Computed properties of ScPt2Cu (I4/mmm)

ScPt2Cu was built from ScPt2Zn (I4/mmm) by replacing Zn by Cu.

r2SCAN: meta-GGA DFT, gave the structure
HSE06: hybrid DFT, relaxed for itself

Computing times, on virtual CPUs of a shared AMD EPYC server
Method | k-points | One run
r2SCAN | 13×13×13 | 76 s on 1 CPU
r2SCAN+SOC | 13×13×13 | 74 s on 2 CPUs
HSE06 | 11×11×11 | 43 s on 8 CPUs
HSE12s | 11×11×11 | 48 s on 8 CPUs
One run is the wall time to compute the 4-atom cell from scratch, at fixed geometry with those k-points, plus any analysis of its bands, orbitals and charges, which differs between methods.

The plasma energy is the unscreened one, from the bands' slopes on the Fermi surface, which was sampled on a fine grid of its own, and not on the k-mesh. It is not the plasmon's energy, which is shifted by transitions between bands. Among metals that have been measured, Drude fits to optical data mostly come within 10% of such values for simple and noble metals. They are up to about 40% lower for transition metals and their compounds, and lower still for strongly correlated ones. The mean over directions is a root mean square. Spin-orbit coupling can matter with Pt: in tests on metals with 5d elements, it lowered the plasma energy by 5% typically and 17% at most. The resistivity is only the part that phonons cause in a perfect, ordered crystal, by the Boltzmann equation with harmonic phonons and no thermal expansion. In tests, half of 74 compounds measured 1.1 to 2 times r2SCAN's value, or 1.2 to 2.1 times PBEsol's, in part from their defects. A quarter measured more, carbides often several times as much, and a few about a third less than was computed. Spin-orbit coupling is left out, and can matter with Pt: in tests with Ta, W, Re, Ir and Pt, leaving it out put the resistivity 4 to 36% low. The mean over directions is the inverse of the mean conductivity, and is near a polycrystal's value. HSE06 tends to make a metal's bands too wide and its moments too large, so a GGA is often nearer to measurement.

The crystal is tetragonal (I4/mmm). Its primitive cell in POSCAR format:
ScPt2Cu
1.0
-2.0134 2.0134 3.7585
2.0134 -2.0134 3.7585
2.0134 2.0134 -3.7585
Sc Cu Pt
1 1 2
Direct
0 0 0
0.5 0.5 0
0.75 0.25 0.5
0.25 0.75 0.5

At 0 K, r2SCAN finds no imaginary vibration in a supercell of 500 atoms.

Formation energy (eV/atom): r2SCAN gives −0.925, HSE06 gives −1.014
Volume per atom (Å³): r2SCAN gives 15.24, HSE06 gives 15.31
Resistivity from phonons at 300 K (mean over directions), in μΩ cm: r2SCAN gives 8.39
Drude plasma energy (mean over directions), in eV: r2SCAN gives 5.19

It has no band gap in r2SCAN. It has none in HSE06 or HSE12s either.